Computed properties of La2Ru3Fe3Si4 (P2/m)

The starting structure is that of LaRu3Si2 (P6_3/m), with 1/2 of the Ru replaced by Fe in one ordered arrangement.

Method
PBEsol: plane-wave DFT (VASP), gave the structure
MACE-MPA-0: machine-learned potential, relaxed for itself
r2SCAN: meta-GGA DFT (our DFT code), at the PBEsol geometry

Computing times, on virtual CPUs of a shared Intel Xeon (Granite Rapids) server
Method | k-points | One run
PBEsol (VASP) | 6×4×6 | not given
r2SCAN (our DFT code) | 6×4×6 | 2.9 min on 4 CPUs
MACE-MPA-0 | n/a | under 1 s on 1 CPU
One run is the wall time to compute the 12-atom cell from scratch, at fixed geometry with those k-points, plus any analysis of its bands, orbitals and charges, which differs between methods.

The spins were started parallel, and another order may lie lower. The k-mesh alone can make changes of about 3% in the density of states, so its trend here is hardly resolved.

Structure
data_La2Ru3Fe3Si4
_symmetry_space_group_name_H-M 'P2/m'
_symmetry_Int_Tables_number 10
_cell_length_a 5.28
_cell_length_b 7.211
_cell_length_c 5.434
_cell_angle_alpha 90
_cell_angle_beta 117.17
_cell_angle_gamma 90
loop_
_atom_site_label
_atom_site_fract_x
_atom_site_fract_y
_atom_site_fract_z
Si1 0.3348 0.2463 0.6515
Fe1 0.5 0.5 0.5
Fe2 0.5 0 0.5
Fe3 0 0 0.5
Ru1 0.5 0 0
Ru2 0 0.5 0.5
Ru3 0.5 0.5 0
La1 0 0.2518 0

Properties
Formation energy (eV/atom): PBEsol gives −0.583, MACE-MPA-0 gives −0.549
Spin moment per atom (μB): PBEsol gives 0.32, r2SCAN gives 0.44
Volume per atom (Å³): PBEsol gives 15.34, MACE-MPA-0 gives 16.14
Bulk modulus (GPa): MACE-MPA-0 gives 131

It has no band gap in PBEsol, and the states at the Fermi level are mainly Fe d and Ru d. Local-orbital PBE in the program CP2K has no result, as it didn't converge within the allowed steps.

Stability
At 0 K, PBEsol in our DFT code finds it unstable, with imaginary vibration at the zone centre (down to 73i cm⁻¹).